Relaxed structures: RuNi

The outermost plane of Ni on both faces of a (100) film of RuNi was replaced by Co, Cu or Rh. The film has 8 atoms in its cell. They relaxed, at the in-plane lattice that an earlier step gave it.

A (100) film of RuNi, about 8 Å thick ({111} on the underlying cubic axes), relaxed in LDA (VASP):
8
Lattice="2.5736 0 0 0 4.3498 0 0 0 19.2879" pbc="T T F"
Ni 0 2.916 6.517
Ru 1.287 0.742 6.582
Ru 0 0.063 8.615
Ni 1.287 2.271 8.585
Ru 0 1.477 10.672
Ni 1.287 3.618 10.703
Ru 1.287 0.797 12.706
Ni 0 2.973 12.771

A (100) film of RuNi, about 8 Å thick ({111} on the underlying cubic axes), with Co for the outermost Ni, spin-polarized, relaxed in LDA (VASP):
8
Lattice="2.5736 0 0 0 4.3498 0 0 0 19.2499" pbc="T T F"
Ru 1.287 0.754 6.548
Co 0 2.925 6.529
Ru 0 0.064 8.586
Ni 1.287 2.272 8.554
Ru 0 1.475 10.664
Ni 1.287 3.617 10.695
Ru 1.287 0.785 12.702
Co 0 2.964 12.721

A (100) film of RuNi, about 8 Å thick ({111} on the underlying cubic axes), with Cu for the outermost Ni, relaxed in LDA (VASP):
8
Lattice="2.5736 0 0 0 4.3498 0 0 0 19.2499" pbc="T T F"
Cu 0 2.874 6.416
Ru 1.287 0.697 6.546
Ru 0 0.081 8.593
Ni 1.287 2.28 8.572
Ru 0 1.459 10.656
Ni 1.287 3.609 10.678
Ru 1.287 0.842 12.704
Cu 0 3.015 12.834

A (100) film of RuNi, about 8 Å thick ({111} on the underlying cubic axes), with Rh for the outermost Ni, relaxed in LDA (VASP):
8
Lattice="2.5736 0 0 0 4.3498 0 0 0 19.2499" pbc="T T F"
Rh 0 1.857 6.042
Ru 1.287 4.032 6.688
Ni 1.287 1.857 8.182
Ru 0 4.032 8.882
Ru 0 1.857 10.368
Ni 1.287 4.032 11.068
Ru 1.287 1.857 12.562
Rh 0 4.032 13.208
